Relaxed structures: MgAl2GeN4

Biaxial strain was applied to MgAl2GeN4 in the (100) plane. Positive strain is tensile. Indices refer to the conventional cell of the ordered crystal (I-42m). The atoms and the rest of the lattice relaxed, so that the only stress is the imposed one.

MgAl2GeN4 (I-42m), relaxed in AM05 (VASP):
{"group": "I-42m", "cell": {"a": 4.519, "c": 8.758}, "sites": [["Al", "4d", 0, 0.5, 0.25], ["Ge", "2b", 0, 0, 0.5], ["Mg", "2a", 0, 0, 0], ["N", "8i", 0.2333, 0.2333, 0.6321]]}

MgAl2GeN4 (I-42m), -1.5% biaxial strain in the (100) plane, relaxed in r2SCAN (VASP):
{"group": "I222", "cell": {"a": 4.431, "b": 4.566, "c": 8.589}, "sites": [["Al", "4j", 0, 0.5, 0.2504], ["Ge", "2c", 0, 0, 0.5], ["Mg", "2a", 0, 0, 0], ["N", "8k", 0.2326, 0.2322, 0.3684]]}

MgAl2GeN4 (I-42m), -1.5% biaxial strain in the (100) plane, relaxed in PBEsol (Quantum ESPRESSO):
{"group": "I222", "cell": {"a": 4.446, "b": 4.584, "c": 8.59}, "sites": [["Al", "4j", 0, 0.5, 0.2504], ["Ge", "2c", 0, 0, 0.5], ["Mg", "2a", 0, 0, 0], ["N", "8k", 0.2323, 0.2318, 0.3686]]}

MgAl2GeN4 (I-42m), -1.5% biaxial strain in the (100) plane, relaxed in AM05 (VASP):
{"group": "I222", "cell": {"a": 4.451, "b": 4.589, "c": 8.627}, "sites": [["Al", "4j", 0, 0.5, 0.2504], ["Ge", "2c", 0, 0, 0.5], ["Mg", "2a", 0, 0, 0], ["N", "8k", 0.2338, 0.2333, 0.3678]]}

MgAl2GeN4 (I-42m), +1.5% biaxial strain in the (100) plane, relaxed in r2SCAN (VASP):
{"group": "I222", "cell": {"a": 4.426, "b": 4.566, "c": 8.851}, "sites": [["Al", "4j", 0, 0.5, 0.2504], ["Ge", "2c", 0, 0, 0.5], ["Mg", "2a", 0, 0, 0], ["N", "8k", 0.2322, 0.2318, 0.6314]]}

MgAl2GeN4 (I-42m), +1.5% biaxial strain in the (100) plane, relaxed in PBEsol (Quantum ESPRESSO):
{"group": "I222", "cell": {"a": 4.439, "b": 4.582, "c": 8.851}, "sites": [["Al", "4j", 0, 0.5, 0.2504], ["Ge", "2c", 0, 0, 0.5], ["Mg", "2a", 0, 0, 0], ["N", "8k", 0.2318, 0.2314, 0.6312]]}

MgAl2GeN4 (I-42m), +1.5% biaxial strain in the (100) plane, relaxed in AM05 (VASP):
{"group": "I222", "cell": {"a": 4.443, "b": 4.586, "c": 8.89}, "sites": [["Al", "4j", 0, 0.5, 0.2504], ["Ge", "2c", 0, 0, 0.5], ["Mg", "2a", 0, 0, 0], ["N", "8k", 0.2333, 0.2328, 0.6319]]}

MgAl2GeN4 (I-42m), +3% biaxial strain in the (100) plane, relaxed in r2SCAN (VASP):
{"group": "I222", "cell": {"a": 4.349, "b": 4.633, "c": 8.982}, "sites": [["Al", "4j", 0, 0.5, 0.2507], ["Ge", "2c", 0, 0, 0.5], ["Mg", "2a", 0, 0, 0], ["N", "8k", 0.2322, 0.2315, 0.6313]]}

MgAl2GeN4 (I-42m), +3% biaxial strain in the (100) plane, relaxed in PBEsol (Quantum ESPRESSO):
{"group": "I222", "cell": {"a": 4.359, "b": 4.649, "c": 8.982}, "sites": [["Al", "4j", 0, 0.5, 0.2508], ["Ge", "2c", 0, 0, 0.5], ["Mg", "2a", 0, 0, 0], ["N", "8k", 0.2318, 0.2311, 0.6311]]}

MgAl2GeN4 (I-42m), +3% biaxial strain in the (100) plane, relaxed in AM05 (VASP):
{"group": "I222", "cell": {"a": 4.361, "b": 4.654, "c": 9.021}, "sites": [["Al", "4j", 0, 0.5, 0.2507], ["Ge", "2c", 0, 0, 0.5], ["Mg", "2a", 0, 0, 0], ["N", "8k", 0.2333, 0.2325, 0.6318]]}

MgAl2GeN4 (I-42m), +3% biaxial strain in the (100) plane, other dimensions held, relaxed in r2SCAN (VASP):
{"group": "I222", "cell": {"a": 4.498, "b": 4.633, "c": 8.982}, "sites": [["Al", "4j", 0, 0.5, 0.2503], ["Ge", "2c", 0, 0, 0.5], ["Mg", "2a", 0, 0, 0], ["N", "8k", 0.2311, 0.2308, 0.6315]]}

MgAl2GeN4 (I-42m), +3% biaxial strain in the (100) plane, other dimensions held, relaxed in PBEsol (Quantum ESPRESSO):
{"group": "I222", "cell": {"a": 4.514, "b": 4.649, "c": 8.982}, "sites": [["Al", "4j", 0, 0.5, 0.2503], ["Ge", "2c", 0, 0, 0.5], ["Mg", "2a", 0, 0, 0], ["N", "8k", 0.2306, 0.2302, 0.6313]]}

MgAl2GeN4 (I-42m), +3% biaxial strain in the (100) plane, other dimensions held, relaxed in AM05 (VASP):
{"group": "I222", "cell": {"a": 4.519, "b": 4.654, "c": 9.021}, "sites": [["Al", "4j", 0, 0.5, 0.2503], ["Ge", "2c", 0, 0, 0.5], ["Mg", "2a", 0, 0, 0], ["N", "8k", 0.232, 0.2316, 0.632]]}
